Trigonal Ru3Ir2Co2 from first principles

Ru3Ir2Co2 was built from Ru3Rh2Co2 (R-3m; itself made from Rh by substitution) by replacing Rh by Ir.

How was it computed?
We optimised the atoms and lattice with plane-wave PBEsol in our DFT code, keeping the symmetry. We then ran r2SCAN (VASP) on the result. For comparison we relaxed it with the machine-learned potential MACE-MPA-0.

Computing times, on virtual CPUs of a shared AMD EPYC server
Method | k-points | One run
PBEsol (our DFT code) | 17×17×17 | 3.3 min on 2 CPUs
r2SCAN (VASP) | 17×17×17 | not given
MACE-MPA-0 | n/a | under 1 s on 1 CPU
PBEsol+DMFT (w2dynamics) | 14×14×14 | not given
One run is the wall time to compute the 7-atom cell from scratch, at fixed geometry with those k-points, plus any analysis of its bands, orbitals and charges, which differs between methods. DMFT's k-points and times are for primitive cells, which can have fewer atoms, and one run covers its bands and all the iterations of its loop.

The density of states is a broadened average over interpolated bands, and can be 20% or more from the value at the Fermi level itself. The spins were started parallel, and another order may lie lower.

Where are the atoms?
Trigonal, R-3m (No. 166, hexagonal axes), with a = 2.647 Å, c = 44.509 Å
Co 6c (0, 0, 0.0717)
Ru 6c (0, 0, 0.2154), 3b (0, 0, 1/2)
Ir 6c (0, 0, 0.3588)

What is known of its stability?
At 0 K, MACE-MPA-0 finds no imaginary vibration at the zone centre. In PBEsol it is unstable against its elements.

What does the calculation predict?
Property | Method and value
Formation energy (eV/atom) | PBEsol gives 0.116, MACE-MPA-0 gives 0.122
Spin moment per atom (μB) | PBEsol gives 0.41, r2SCAN gives 0.57
Volume per atom (Å³) | PBEsol gives 12.86, MACE-MPA-0 gives 13.38
Bulk modulus (GPa) | MACE-MPA-0 gives 285
Density of states at E_F (states/eV per atom) | PBEsol gives 1.19, r2SCAN gives 1.07

It has no band gap in PBEsol, and the states at the Fermi level are mainly Ru d, Co d and Ir d. r2SCAN in our DFT code has no result, as its electronic state failed the program's own checks. Dynamical mean-field theory (PBEsol+DMFT in w2dynamics; U = 7.3 eV and J = 0.88 eV on Co d; U = 4.7 eV and J = 0.62 eV on Ru d) describes the paramagnet at 600 K. Such results depend on U and J. The paramagnet is a Fermi liquid. It has a mass enhancement of 1.5 and no large unscreened d moment.